Relaxed structures: ScNbPt2Sn2

One point defect at a time was put into ScNbPt2Sn2: Sc vacancy; Sn-on-Pt antisite (next to 1 Nb, 3 Sc and 4 Sn); Sc interstitial. The perfect cell has 24 atoms. Its lattice was held, and the atoms relaxed.

ScNbPt2Sn2 (Pmn21), relaxed in r2SCAN:
{"group": "Pmn2_1", "cell": {"a": 4.45, "b": 8.913, "c": 6.299}, "sites": [["Nb", "2a", 0, 0.6255, 0.0073], ["Pt", "2a", 0, 0.3841, 0.2647], ["Pt", "2a", 0, 0.865, 0.2421], ["Sc", "2a", 0, 0.1229, 0.9984], ["Sn", "2a", 0, 0.1219, 0.4937], ["Sn", "2a", 0, 0.6291, 0.5129]]}

A neutral Sc vacancy in ScNbPt2Sn2 (Pmn21), 24-atom cell, relaxed in r2SCAN:
23
Lattice="-4.4499 0 -6.2987 4.4499 0 -6.2987 0 -8.9132 0" pbc="T T T"
Sn 0 -3.319 -9.54
Sn 0 -7.831 -9.421
Sc -2.2 -1.142 -9.449
Sc 2.2 -1.142 -9.449
Pt 0 -5.489 -7.947
Pt 0 -1.188 -7.815
Sn -2.287 -5.676 -6.383
Sn 2.287 -5.676 -6.383
Nb 0 -3.336 -6.356
Sc 0 -7.804 -6.273
Sn -2.283 -1.005 -6.258
Sn 2.283 -1.005 -6.258
Pt -2.234 -3.421 -4.855
Pt 2.234 -3.421 -4.855
Pt -2.186 -7.721 -4.614
Pt 2.186 -7.721 -4.614
Sn 0 -3.309 -3.304
Nb -2.245 -5.547 -3.188
Nb 2.245 -5.547 -3.188
Sn 0 -7.825 -2.908
Pt 0 -5.416 -1.736
Pt 0 -1.261 -1.602
Nb 0 -3.343 -0.069

A neutral Sc vacancy in ScNbPt2Sn2 (Pmn21), 24-atom cell, relaxed in PBEsol:
23
Lattice="-4.4234 0 -6.2597 4.4234 0 -6.2597 0 -8.8614 0" pbc="T T T"
Sn 0 -3.302 -9.479
Sn 0 -7.779 -9.372
Sc -2.189 -1.135 -9.393
Sc 2.189 -1.135 -9.393
Pt 0 -5.46 -7.888
Pt 0 -1.178 -7.771
Sn -2.277 -5.643 -6.342
Sn 2.277 -5.643 -6.342
Nb 0 -3.318 -6.313
Sc 0 -7.758 -6.233
Sn -2.271 -0.999 -6.222
Sn 2.271 -0.999 -6.222
Pt -2.221 -3.398 -4.824
Pt 2.221 -3.398 -4.824
Pt -2.168 -7.681 -4.589
Pt 2.168 -7.681 -4.589
Sn 0 -3.29 -3.285
Nb -2.232 -5.515 -3.165
Nb 2.232 -5.515 -3.165
Sn 0 -7.777 -2.899
Pt 0 -5.385 -1.72
Pt 0 -1.249 -1.59
Nb 0 -3.324 -0.063

A neutral Sn-on-Pt antisite (next to 1 Nb, 3 Sc and 4 Sn) in ScNbPt2Sn2 (Pmn21), 24-atom cell, relaxed in r2SCAN:
24
Lattice="-4.4499 0 -6.2987 4.4499 0 -6.2987 0 -8.9132 0" pbc="T T T"
Sn 0 -3.384 -9.577
Sn 0 -7.76 -9.518
Pt 0 -5.522 -8.001
Sn 0 -1.416 -7.601
Sn -2.258 -5.582 -6.418
Sn 2.258 -5.582 -6.418
Sc 0 -7.714 -6.336
Sn -2.366 -1.068 -6.181
Sn 2.366 -1.068 -6.181
Nb 0 -3.666 -6.095
Pt -2.264 -3.399 -4.775
Pt 2.264 -3.399 -4.775
Pt -2.199 -7.683 -4.739
Pt 2.199 -7.683 -4.739
Sn 0 -7.801 -3.161
Nb -2.215 -5.574 -3.216
Nb 2.215 -5.574 -3.216
Sn 0 -3.285 -3.185
Sc -2.223 -1.046 -3.161
Sc 2.223 -1.046 -3.161
Pt 0 -5.499 -1.691
Pt 0 -1.135 -1.575
Sc 0 -7.737 -0.067
Nb 0 -3.336 -0.074

A neutral Sn-on-Pt antisite (next to 1 Nb, 3 Sc and 4 Sn) in ScNbPt2Sn2 (Pmn21), 24-atom cell, relaxed in PBEsol:
24
Lattice="-4.4234 0 -6.2597 4.4234 0 -6.2597 0 -8.8614 0" pbc="T T T"
Sn 0 -7.724 -9.457
Sn 0 -3.372 -9.52
Pt 0 -5.497 -7.948
Sn 0 -1.392 -7.571
Sn -2.243 -5.547 -6.372
Sn 2.243 -5.547 -6.372
Sc 0 -7.666 -6.29
Nb 0 -3.638 -6.065
Sn -2.356 -1.062 -6.142
Sn 2.356 -1.062 -6.142
Pt -2.188 -7.643 -4.707
Pt 2.188 -7.643 -4.707
Pt -2.248 -3.376 -4.747
Pt 2.248 -3.376 -4.747
Nb -2.199 -5.54 -3.193
Nb 2.199 -5.54 -3.193
Sn 0 -3.27 -3.17
Sn 0 -7.753 -3.139
Sc -2.202 -1.046 -3.144
Sc 2.202 -1.046 -3.144
Pt 0 -5.468 -1.674
Pt 0 -1.125 -1.572
Sc 0 -7.69 -0.066
Nb 0 -3.312 -0.073

A neutral Sc interstitial in ScNbPt2Sn2 (Pmn21), 24-atom cell, spin-polarized, relaxed in r2SCAN:
25
Lattice="-4.4499 0 -6.2987 4.4499 0 -6.2987 0 -8.9132 0" pbc="T T T"
Sn -0.087 -3.34 -9.467
Sn -0.077 -7.807 -9.384
Nb -2.22 -5.579 -9.373
Sc 2.014 -5.572 -9.373
Sc 2.105 -1.097 -9.415
Pt -0.089 -1.189 -7.849
Pt -0.141 -5.496 -7.749
Sn 2.252 -5.603 -6.357
Sc -0.086 -7.913 -6.315
Sn -2.429 -5.617 -6.294
Nb -0.092 -3.271 -6.309
Nb 4.367 -3.322 -6.259
Sc 4.366 -7.843 -6.199
Sn -2.303 -1.083 -6.237
Sn 2.124 -1.099 -6.207
Pt -2.306 -3.367 -4.79
Pt -2.277 -7.765 -4.661
Nb -0.067 -5.572 -4.675
Pt 2.134 -3.419 -4.74
Pt 2.114 -7.712 -4.621
Sn -0.101 -3.212 -3.113
Sc 2.157 -1.094 -3.104
Sn -0.104 -7.894 -3
Pt -0.036 -5.483 -1.625
Pt -0.094 -1.182 -1.433

A neutral Sc interstitial in ScNbPt2Sn2 (Pmn21), 24-atom cell, spin-polarized, relaxed in PBEsol (doubtful):
25
Lattice="-4.4234 0 -6.2597 4.4234 0 -6.2597 0 -8.8614 0" pbc="T T T"
Sn -0.096 -3.331 -9.411
Sc 2.092 -1.094 -9.362
Sn -0.079 -7.752 -9.328
Nb -2.236 -5.551 -9.314
Sc 2.01 -5.535 -9.303
Pt -0.09 -1.183 -7.81
Pt -0.121 -5.463 -7.699
Sc -0.078 -7.867 -6.284
Sn 2.228 -5.572 -6.298
Nb -0.093 -3.255 -6.267
Sc 4.344 -7.792 -6.158
Sn -2.397 -5.574 -6.249
Nb 4.336 -3.302 -6.214
Sn -2.286 -1.076 -6.198
Sn 2.112 -1.094 -6.177
Pt 2.114 -3.389 -4.717
Pt -2.297 -3.345 -4.749
Pt -2.26 -7.717 -4.631
Pt 2.101 -7.686 -4.604
Nb -0.058 -5.543 -4.645
Sn -0.099 -3.203 -3.097
Sc 2.147 -1.094 -3.096
Sn -0.097 -7.837 -2.984
Pt -0.05 -5.455 -1.601
Pt -0.091 -1.169 -1.433
